Relaxed structures: PtGa2

The amount of Zn in strained PtGa2 was varied, by putting it in place of one Ga atom in cells of 24, 12 and 6 atoms. In each cell the atoms and the lattice normal to the strained plane relaxed.

PtGa2 (I4/mmm), under -0.8% of biaxial strain in the (001) plane, relaxed in AM05 (ABINIT):
{"group": "I4/mmm", "cell": {"a": 4.215, "c": 5.85}, "sites": [["Ga", "4d", 0, 0.5, 0.25], ["Pt", "2a", 0, 0, 0]]}

PtGa2 (I4/mmm), under -0.8% of biaxial strain in the (001) plane, relaxed in LAK (VASP):
{"group": "I4/mmm", "cell": {"a": 4.215, "c": 6.079}, "sites": [["Ga", "4d", 0, 0.5, 0.25], ["Pt", "2a", 0, 0, 0]]}

PtGa2 (I4/mmm), under -0.8% of biaxial strain in the (001) plane, relaxed in PBEsol (CP2K):
{"group": "I4/mmm", "cell": {"a": 4.215, "c": 5.899}, "sites": [["Ga", "4d", 0, 0.5, 0.25], ["Pt", "2a", 0, 0, 0]]}

Zn substituting for Ga in PtGa2 (I4/mmm), under -0.8% of biaxial strain in the (001) plane, 6.25% Zn, relaxed in PBE (GPAW):
{"group": "I-4m2", "cell": {"a": 8.43, "c": 12.143}, "sites": [["Ga", "2a", 0, 0, 0], ["Ga", "2b", 0, 0, 0.5], ["Ga", "2c", 0, 0.5, 0.25], ["Ga", "4e", 0, 0, 0.251], ["Ga", "4f", 0, 0.5, 0.5018], ["Ga", "8g", 0.249, 0.249, 0.5], ["Ga", "8h", 0.2481, 0.2519, 0.75], ["Pt", "8i", 0, 0.2471, 0.8764], ["Pt", "8i", 0, 0.2501, 0.375], ["Zn", "2d", 0, 0.5, 0.75]]}

Zn substituting for Ga in PtGa2 (I4/mmm), under -0.8% of biaxial strain in the (001) plane, 6.25% Zn, relaxed in PBEsol (CP2K):
{"group": "I-4m2", "cell": {"a": 8.43, "c": 11.776}, "sites": [["Ga", "2b", 0, 0, 0.5], ["Ga", "2c", 0, 0.5, 0.25], ["Ga", "2d", 0, 0.5, 0.75], ["Ga", "4e", 0, 0, 0.2479], ["Ga", "4f", 0, 0.5, 0.0012], ["Ga", "8g", 0.248, 0.248, 0], ["Ga", "8h", 0.2488, 0.2512, 0.25], ["Pt", "8i", 0, 0.2497, 0.3751], ["Pt", "8i", 0, 0.253, 0.8735], ["Zn", "2a", 0, 0, 0]]}

Zn substituting for Ga in PtGa2 (I4/mmm), under -0.8% of biaxial strain in the (001) plane, 12.5% Zn, relaxed in PBE (GPAW):
{"group": "I-42m", "cell": {"a": 5.961, "c": 12.095}, "sites": [["Ga", "2a", 0, 0, 0], ["Ga", "4c", 0, 0.5, 0], ["Ga", "4d", 0, 0.5, 0.25], ["Ga", "4e", 0, 0, 0.2545], ["Pt", "8i", 0.2464, 0.2464, 0.8737], ["Zn", "2b", 0, 0, 0.5]]}

Zn substituting for Ga in PtGa2 (I4/mmm), under -0.8% of biaxial strain in the (001) plane, 12.5% Zn, relaxed in PBEsol (CP2K):
{"group": "I-42m", "cell": {"a": 5.961, "c": 11.758}, "sites": [["Ga", "2a", 0, 0, 0], ["Ga", "4c", 0, 0.5, 0], ["Ga", "4d", 0, 0.5, 0.25], ["Ga", "4e", 0, 0, 0.2549], ["Pt", "8i", 0.2461, 0.2461, 0.8736], ["Zn", "2b", 0, 0, 0.5]]}

Zn substituting for Ga in PtGa2 (I4/mmm), under -0.8% of biaxial strain in the (001) plane, 25% Zn, relaxed in PBE (GPAW):
6
Lattice="0 4.2151 0 4.2151 0 0 0 0 -6.055" pbc="T T T"
Ga 2.108 0 -4.541
Zn 0 2.108 -4.541
Pt 2.108 2.108 -2.997
Ga 2.108 0 -1.514
Ga 0 2.108 -1.514
Pt 0 0 -0.031

Zn substituting for Ga in PtGa2 (I4/mmm), under -0.8% of biaxial strain in the (001) plane, 25% Zn, relaxed in AM05 (ABINIT):
6
Lattice="0 4.2151 0 4.2151 0 0 0 0 -5.8049" pbc="T T T"
Ga 2.108 0 -4.354
Zn 0 2.108 -4.354
Pt 2.108 2.108 -2.873
Ga 2.108 0 -1.451
Ga 0 2.108 -1.451
Pt 0 0 -0.029

Zn substituting for Ga in PtGa2 (I4/mmm), under -0.8% of biaxial strain in the (001) plane, 25% Zn, relaxed in LAK (VASP):
6
Lattice="0 4.2151 0 4.2151 0 0 0 0 -6.0776" pbc="T T T"
Ga 2.108 0 -4.558
Zn 0 2.108 -4.558
Pt 2.108 2.108 -2.998
Ga 2.108 0 -1.519
Ga 0 2.108 -1.519
Pt 0 0 -0.041

Zn substituting for Ga in PtGa2 (I4/mmm), under -0.8% of biaxial strain in the (001) plane, 25% Zn, relaxed in PBEsol (CP2K):
6
Lattice="0 4.2151 0 4.2151 0 0 0 0 -5.8532" pbc="T T T"
Ga 2.108 0 -4.39
Zn 0 2.108 -4.39
Pt 2.108 2.108 -2.896
Ga 2.108 0 -1.463
Ga 0 2.108 -1.463
Pt 0 0 -0.03
